Crystal record: Al3GaTe3Se (Immm)

This crystal was derived from In3GaTe3Se (Immm; itself made from InTe by substitution) by replacing In by Al.

Structure relaxed by r2SCAN in the program VASP. Relaxed separately: PBEsol (GPAW) and the machine-learned potential SevenNet-l3i5.

Computing times, on virtual CPUs of a shared Intel Xeon server
Method | k-points | One run
r2SCAN (VASP) | 8×8×8 | not given
r2SCAN (GPAW) | 8×8×8 | 4.3 min on 8 CPUs
PBEsol (GPAW) | 8×8×8 | 2.9 min on 4 CPUs
LAK (VASP) | 8×8×8 | not given
SevenNet-l3i5 | n/a | under 1 s on 1 CPU
One run is the wall time to compute the 8-atom cell from scratch, at fixed geometry with those k-points, plus any analysis of its bands, orbitals and charges, which differs between methods.

A machine-learned potential finds that this structure, once disturbed, distorts and gains at least 16 meV per atom. The density of states is a broadened average over interpolated bands, and can be 20% or more from the value at the Fermi level itself.

The crystal is orthorhombic (Immm). Its primitive cell in fractional coordinates:
a, b, c = 7.032, 7.032, 7.032 Å; α, β, γ = 131.58°, 131.35°, 71.08°
Ga 0.5 0.5 0
Se 0 0.5 0.5
Al 0 0 0
Al 0.7633 0.2633 0.5
Al 0.2367 0.7367 0.5
Te 0.7561 0.7561 0
Te 0.5 0 0.5
Te 0.2439 0.2439 0

Property | r2SCAN | PBEsol | SevenNet-l3i5
Formation energy (eV/atom) | −0.275 | −0.285 | −0.237
Volume per atom (Å³) | 23.90 | 23.26 | 24.06
Bulk modulus (GPa) | n/a | n/a | 43
Density of states within 0.4 eV of E_F (states/eV per atom) | 0.35 | 0.37 | n/a

It has no band gap in r2SCAN.

At 0 K, SevenNet-l3i5 finds it unstable, with imaginary vibration at the zone centre (down to 136i cm⁻¹).